Relaxed structures: CaRuRhAs2

In CaRuRhAs2, every Ca atom was replaced by Sr, Y or La. Each began in the structure of CaRuRhAs2, and the atoms and the lattice relaxed within its symmetry.

CaRuRhAs2 (I-4m2), relaxed in optB88-vdW (VASP):
{"group": "I-4m2", "cell": {"a": 4.118, "c": 11.077}, "sites": [["As", "4e", 0, 0, 0.3704], ["Ca", "2a", 0, 0, 0], ["Rh", "2d", 0, 0.5, 0.75], ["Ru", "2c", 0, 0.5, 0.25]]}

CaRuRhAs2 (I-4m2), relaxed in vdW-DF2 (VASP) (doubtful: it relaxed to a cell whose proportions differ from the given one's by over 8%):
{"group": "I-4m2", "cell": {"a": 4.21, "c": 11.733}, "sites": [["As", "4e", 0, 0, 0.3668], ["Ca", "2a", 0, 0, 0], ["Rh", "2d", 0, 0.5, 0.75], ["Ru", "2c", 0, 0.5, 0.25]]}

CaRuRhAs2 (I-4m2), relaxed in HSE06 (our DFT code):
{"group": "I-4m2", "cell": {"a": 4.106, "c": 10.488}, "sites": [["As", "4e", 0, 0, 0.3726], ["Ca", "2a", 0, 0, 0], ["Rh", "2d", 0, 0.5, 0.75], ["Ru", "2c", 0, 0.5, 0.25]]}

SrRuRhAs2 (I-4m2), relaxed in optB88-vdW (VASP):
{"group": "I-4m2", "cell": {"a": 4.126, "c": 11.881}, "sites": [["As", "4e", 0, 0, 0.3624], ["Rh", "2d", 0, 0.5, 0.75], ["Ru", "2c", 0, 0.5, 0.25], ["Sr", "2a", 0, 0, 0]]}

SrRuRhAs2 (I-4m2), relaxed in vdW-DF2 (VASP):
{"group": "I-4m2", "cell": {"a": 4.238, "c": 12.286}, "sites": [["As", "4e", 0, 0, 0.361], ["Rh", "2d", 0, 0.5, 0.75], ["Ru", "2c", 0, 0.5, 0.25], ["Sr", "2a", 0, 0, 0]]}

SrRuRhAs2 (I-4m2), relaxed in r2SCAN (our DFT code):
{"group": "I-4m2", "cell": {"a": 4.086, "c": 12.008}, "sites": [["As", "4e", 0, 0, 0.3592], ["Rh", "2d", 0, 0.5, 0.75], ["Ru", "2c", 0, 0.5, 0.25], ["Sr", "2a", 0, 0, 0]]}

SrRuRhAs2 (I-4m2), relaxed in HSE06 (our DFT code):
{"group": "I-4m2", "cell": {"a": 4.078, "c": 11.888}, "sites": [["As", "4e", 0, 0, 0.3586], ["Rh", "2d", 0, 0.5, 0.75], ["Ru", "2c", 0, 0.5, 0.25], ["Sr", "2a", 0, 0, 0]]}

YRuRhAs2 (I-4m2), unstable to distortion according to a learned potential, relaxed in vdW-DF2 (VASP):
{"group": "I-4m2", "cell": {"a": 4.199, "c": 11.195}, "sites": [["As", "4e", 0, 0, 0.374], ["Rh", "2d", 0, 0.5, 0.75], ["Ru", "2c", 0, 0.5, 0.25], ["Y", "2a", 0, 0, 0]]}

YRuRhAs2 (I-4m2), unstable to distortion according to a learned potential, relaxed in r2SCAN (our DFT code):
{"group": "I-4m2", "cell": {"a": 4.089, "c": 10.393}, "sites": [["As", "4e", 0, 0, 0.378], ["Rh", "2d", 0, 0.5, 0.75], ["Ru", "2c", 0, 0.5, 0.25], ["Y", "2a", 0, 0, 0]]}

YRuRhAs2 (I-4m2), unstable to distortion according to a learned potential, relaxed in HSE06 (our DFT code):
{"group": "I-4m2", "cell": {"a": 4.078, "c": 10.253}, "sites": [["As", "4e", 0, 0, 0.3786], ["Rh", "2d", 0, 0.5, 0.75], ["Ru", "2c", 0, 0.5, 0.25], ["Y", "2a", 0, 0, 0]]}

LaRuRhAs2 (I-4m2), relaxed in vdW-DF2 (VASP):
{"group": "I-4m2", "cell": {"a": 4.221, "c": 12.032}, "sites": [["As", "4e", 0, 0, 0.3645], ["La", "2a", 0, 0, 0], ["Rh", "2d", 0, 0.5, 0.75], ["Ru", "2c", 0, 0.5, 0.25]]}

LaRuRhAs2 (I-4m2), relaxed in HSE06 (our DFT code):
{"group": "I-4m2", "cell": {"a": 4.07, "c": 11.407}, "sites": [["As", "4e", 0, 0, 0.3645], ["La", "2a", 0, 0, 0], ["Rh", "2d", 0, 0.5, 0.75], ["Ru", "2c", 0, 0.5, 0.25]]}

LaRuRhAs2 (I-4m2), held on the lattice of CaRuRhAs2, relaxed in PBEsol (our DFT code):
{"group": "I-4m2", "cell": {"a": 4.09, "c": 10.539}, "sites": [["As", "4e", 0, 0, 0.3744], ["La", "2a", 0, 0, 0], ["Rh", "2d", 0, 0.5, 0.75], ["Ru", "2c", 0, 0.5, 0.25]]}

LaRuRhAs2 (I-4m2), held on the lattice of CaRuRhAs2, relaxed in vdW-DF2 (VASP) (doubtful: it relaxed to a cell whose proportions differ from the given one's by over 8%):
{"group": "I-4m2", "cell": {"a": 4.21, "c": 11.736}, "sites": [["As", "4e", 0, 0, 0.3666], ["La", "2a", 0, 0, 0], ["Rh", "2d", 0, 0.5, 0.75], ["Ru", "2c", 0, 0.5, 0.25]]}

LaRuRhAs2 (I-4m2), held on the lattice of CaRuRhAs2, relaxed in r2SCAN (our DFT code):
{"group": "I-4m2", "cell": {"a": 4.074, "c": 11.213}, "sites": [["As", "4e", 0, 0, 0.3672], ["La", "2a", 0, 0, 0], ["Rh", "2d", 0, 0.5, 0.75], ["Ru", "2c", 0, 0.5, 0.25]]}

LaRuRhAs2 (I-4m2), held on the lattice of CaRuRhAs2, relaxed in HSE06 (our DFT code):
{"group": "I-4m2", "cell": {"a": 4.106, "c": 10.486}, "sites": [["As", "4e", 0, 0, 0.3751], ["La", "2a", 0, 0, 0], ["Rh", "2d", 0, 0.5, 0.75], ["Ru", "2c", 0, 0.5, 0.25]]}
